Relaxed structures: Ti2ZrRuN4

In Ti2ZrRuN4, every Zr atom was replaced by Al, V or Nb. Each began in the structure of Ti2ZrRuN4, and the atoms and the lattice relaxed within its symmetry.

Ti2ZrRuN4 (P-6m2), unstable to distortion according to a learned potential, relaxed in r2SCAN+D3(BJ)-ATM (our DFT code):
{"group": "P-6m2", "cell": {"a": 2.975, "c": 10.872}, "sites": [["N", "2h", "1/3", "2/3", 0.1368], ["N", "2i", "2/3", "1/3", 0.362], ["Ru", "1b", 0, 0, 0.5], ["Ti", "2g", 0, 0, 0.2578], ["Zr", "1a", 0, 0, 0]]}

Ti2ZrRuN4 (P-6m2), unstable to distortion according to a learned potential, relaxed in MS-PBEl (VASP):
{"group": "P-6m2", "cell": {"a": 2.986, "c": 10.937}, "sites": [["N", "2h", "1/3", "2/3", 0.1371], ["N", "2i", "2/3", "1/3", 0.3632], ["Ru", "1b", 0, 0, 0.5], ["Ti", "2g", 0, 0, 0.2574], ["Zr", "1a", 0, 0, 0]]}

Ti2ZrRuN4 (P-6m2), unstable to distortion according to a learned potential, relaxed in HSE03 (our DFT code):
{"group": "P-6m2", "cell": {"a": 2.989, "c": 10.689}, "sites": [["N", "2h", "1/3", "2/3", 0.14], ["N", "2i", "2/3", "1/3", 0.3676], ["Ru", "1b", 0, 0, 0.5], ["Ti", "2g", 0, 0, 0.2599], ["Zr", "1a", 0, 0, 0]]}

Ti2AlRuN4 (P-6m2), unstable to distortion according to a learned potential, relaxed in PBEsol (our DFT code):
{"group": "P-6m2", "cell": {"a": 2.856, "c": 10.636}, "sites": [["Al", "1a", 0, 0, 0], ["N", "2h", "1/3", "2/3", 0.1189], ["N", "2i", "2/3", "1/3", 0.3606], ["Ru", "1b", 0, 0, 0.5], ["Ti", "2g", 0, 0, 0.2469]]}

Ti2AlRuN4 (P-6m2), unstable to distortion according to a learned potential, relaxed in r2SCAN+D3(BJ)-ATM (our DFT code):
{"group": "P-6m2", "cell": {"a": 2.872, "c": 10.647}, "sites": [["Al", "1a", 0, 0, 0], ["N", "2h", "1/3", "2/3", 0.1179], ["N", "2i", "2/3", "1/3", 0.3572], ["Ru", "1b", 0, 0, 0.5], ["Ti", "2g", 0, 0, 0.2466]]}

Ti2AlRuN4 (P-6m2), unstable to distortion according to a learned potential, relaxed in MS-PBEl (VASP):
{"group": "P-6m2", "cell": {"a": 2.885, "c": 10.721}, "sites": [["Al", "1a", 0, 0, 0], ["N", "2h", "1/3", "2/3", 0.1181], ["N", "2i", "2/3", "1/3", 0.3586], ["Ru", "1b", 0, 0, 0.5], ["Ti", "2g", 0, 0, 0.2469]]}

Ti2AlRuN4 (P-6m2), unstable to distortion according to a learned potential, relaxed in HSE03 (our DFT code):
{"group": "P-6m2", "cell": {"a": 2.865, "c": 10.611}, "sites": [["Al", "1a", 0, 0, 0], ["N", "2h", "1/3", "2/3", 0.1188], ["N", "2i", "2/3", "1/3", 0.3583], ["Ru", "1b", 0, 0, 0.5], ["Ti", "2g", 0, 0, 0.2473]]}

Ti2AlRuN4 (P-6m2), unstable to distortion according to a learned potential, relaxed in HSE06 (our DFT code):
{"group": "P-6m2", "cell": {"a": 2.863, "c": 10.603}, "sites": [["Al", "1a", 0, 0, 0], ["N", "2h", "1/3", "2/3", 0.1189], ["N", "2i", "2/3", "1/3", 0.3583], ["Ru", "1b", 0, 0, 0.5], ["Ti", "2g", 0, 0, 0.2474]]}

Ti2VRuN4 (P-6m2), unstable to distortion according to a learned potential, relaxed in PBEsol (our DFT code):
{"group": "P-6m2", "cell": {"a": 2.822, "c": 10.72}, "sites": [["N", "2h", "1/3", "2/3", 0.1179], ["N", "2i", "2/3", "1/3", 0.3606], ["Ru", "1b", 0, 0, 0.5], ["Ti", "2g", 0, 0, 0.247], ["V", "1a", 0, 0, 0]]}

Ti2VRuN4 (P-6m2), unstable to distortion according to a learned potential, relaxed in r2SCAN+D3(BJ)-ATM (our DFT code):
{"group": "P-6m2", "cell": {"a": 2.845, "c": 10.732}, "sites": [["N", "2h", "1/3", "2/3", 0.1184], ["N", "2i", "2/3", "1/3", 0.3575], ["Ru", "1b", 0, 0, 0.5], ["Ti", "2g", 0, 0, 0.247], ["V", "1a", 0, 0, 0]]}

Ti2VRuN4 (P-6m2), unstable to distortion according to a learned potential, relaxed in MS-PBEl (VASP):
{"group": "P-6m2", "cell": {"a": 2.854, "c": 10.808}, "sites": [["N", "2h", "1/3", "2/3", 0.1187], ["N", "2i", "2/3", "1/3", 0.3592], ["Ru", "1b", 0, 0, 0.5], ["Ti", "2g", 0, 0, 0.2472], ["V", "1a", 0, 0, 0]]}

Ti2VRuN4 (P-6m2), unstable to distortion according to a learned potential, relaxed in HSE03 (our DFT code):
{"group": "P-6m2", "cell": {"a": 2.833, "c": 10.687}, "sites": [["N", "2h", "1/3", "2/3", 0.1182], ["N", "2i", "2/3", "1/3", 0.358], ["Ru", "1b", 0, 0, 0.5], ["Ti", "2g", 0, 0, 0.2472], ["V", "1a", 0, 0, 0]]}

Ti2VRuN4 (P-6m2), unstable to distortion according to a learned potential, relaxed in HSE06 (our DFT code):
{"group": "P-6m2", "cell": {"a": 2.831, "c": 10.681}, "sites": [["N", "2h", "1/3", "2/3", 0.1182], ["N", "2i", "2/3", "1/3", 0.3579], ["Ru", "1b", 0, 0, 0.5], ["Ti", "2g", 0, 0, 0.2473], ["V", "1a", 0, 0, 0]]}

Ti2NbRuN4 (P-6m2), unstable to distortion according to a learned potential, relaxed in PBEsol (our DFT code):
{"group": "P-6m2", "cell": {"a": 2.894, "c": 10.891}, "sites": [["N", "2h", "1/3", "2/3", 0.1287], ["N", "2i", "2/3", "1/3", 0.3632], ["Nb", "1a", 0, 0, 0], ["Ru", "1b", 0, 0, 0.5], ["Ti", "2g", 0, 0, 0.2549]]}

Ti2NbRuN4 (P-6m2), unstable to distortion according to a learned potential, relaxed in r2SCAN+D3(BJ)-ATM (our DFT code):
{"group": "P-6m2", "cell": {"a": 2.917, "c": 10.913}, "sites": [["N", "2h", "1/3", "2/3", 0.1291], ["N", "2i", "2/3", "1/3", 0.3596], ["Nb", "1a", 0, 0, 0], ["Ru", "1b", 0, 0, 0.5], ["Ti", "2g", 0, 0, 0.2549]]}

Ti2NbRuN4 (P-6m2), unstable to distortion according to a learned potential, relaxed in MS-PBEl (VASP):
{"group": "P-6m2", "cell": {"a": 2.925, "c": 10.977}, "sites": [["N", "2h", "1/3", "2/3", 0.1284], ["N", "2i", "2/3", "1/3", 0.3606], ["Nb", "1a", 0, 0, 0], ["Ru", "1b", 0, 0, 0.5], ["Ti", "2g", 0, 0, 0.2544]]}

Ti2NbRuN4 (P-6m2), unstable to distortion according to a learned potential, relaxed in HSE03 (our DFT code):
{"group": "P-6m2", "cell": {"a": 2.906, "c": 10.874}, "sites": [["N", "2h", "1/3", "2/3", 0.129], ["N", "2i", "2/3", "1/3", 0.3599], ["Nb", "1a", 0, 0, 0], ["Ru", "1b", 0, 0, 0.5], ["Ti", "2g", 0, 0, 0.2551]]}

Ti2NbRuN4 (P-6m2), unstable to distortion according to a learned potential, relaxed in HSE06 (our DFT code):
{"group": "P-6m2", "cell": {"a": 2.904, "c": 10.873}, "sites": [["N", "2h", "1/3", "2/3", 0.129], ["N", "2i", "2/3", "1/3", 0.3597], ["Nb", "1a", 0, 0, 0], ["Ru", "1b", 0, 0, 0.5], ["Ti", "2g", 0, 0, 0.2551]]}

Ti2VRuN4 (P-6m2), held on the lattice of Ti2ZrRuN4, relaxed in r2SCAN (our DFT code):
{"group": "P-6m2", "cell": {"a": 2.983, "c": 10.89}, "sites": [["N", "2h", "1/3", "2/3", 0.118], ["N", "2i", "2/3", "1/3", 0.3497], ["Ru", "1b", 0, 0, 0.5], ["Ti", "2g", 0, 0, 0.2478], ["V", "1a", 0, 0, 0]]}

Ti2VRuN4 (P-6m2), held on the lattice of Ti2ZrRuN4, relaxed in PBEsol (our DFT code):
{"group": "P-6m2", "cell": {"a": 2.949, "c": 10.86}, "sites": [["N", "2h", "1/3", "2/3", 0.1177], ["N", "2i", "2/3", "1/3", 0.3558], ["Ru", "1b", 0, 0, 0.5], ["Ti", "2g", 0, 0, 0.2481], ["V", "1a", 0, 0, 0]]}

Ti2VRuN4 (P-6m2), held on the lattice of Ti2ZrRuN4, relaxed in r2SCAN+D3(BJ)-ATM (our DFT code):
{"group": "P-6m2", "cell": {"a": 2.975, "c": 10.871}, "sites": [["N", "2h", "1/3", "2/3", 0.1181], ["N", "2i", "2/3", "1/3", 0.3504], ["Ru", "1b", 0, 0, 0.5], ["Ti", "2g", 0, 0, 0.2477], ["V", "1a", 0, 0, 0]]}

Ti2VRuN4 (P-6m2), held on the lattice of Ti2ZrRuN4, relaxed in MS-PBEl (VASP):
{"group": "P-6m2", "cell": {"a": 2.986, "c": 10.938}, "sites": [["N", "2h", "1/3", "2/3", 0.1185], ["N", "2i", "2/3", "1/3", 0.3519], ["Ru", "1b", 0, 0, 0.5], ["Ti", "2g", 0, 0, 0.2474], ["V", "1a", 0, 0, 0]]}

Ti2VRuN4 (P-6m2), held on the lattice of Ti2ZrRuN4, relaxed in HSE03 (our DFT code):
{"group": "P-6m2", "cell": {"a": 2.99, "c": 10.688}, "sites": [["N", "2h", "1/3", "2/3", 0.1184], ["N", "2i", "2/3", "1/3", 0.3503], ["Ru", "1b", 0, 0, 0.5], ["Ti", "2g", 0, 0, 0.2482], ["V", "1a", 0, 0, 0]]}

Ti2VRuN4 (P-6m2), held on the lattice of Ti2ZrRuN4, relaxed in HSE06 (our DFT code):
{"group": "P-6m2", "cell": {"a": 2.992, "c": 10.664}, "sites": [["N", "2h", "1/3", "2/3", 0.1185], ["N", "2i", "2/3", "1/3", 0.3499], ["Ru", "1b", 0, 0, 0.5], ["Ti", "2g", 0, 0, 0.2483], ["V", "1a", 0, 0, 0]]}
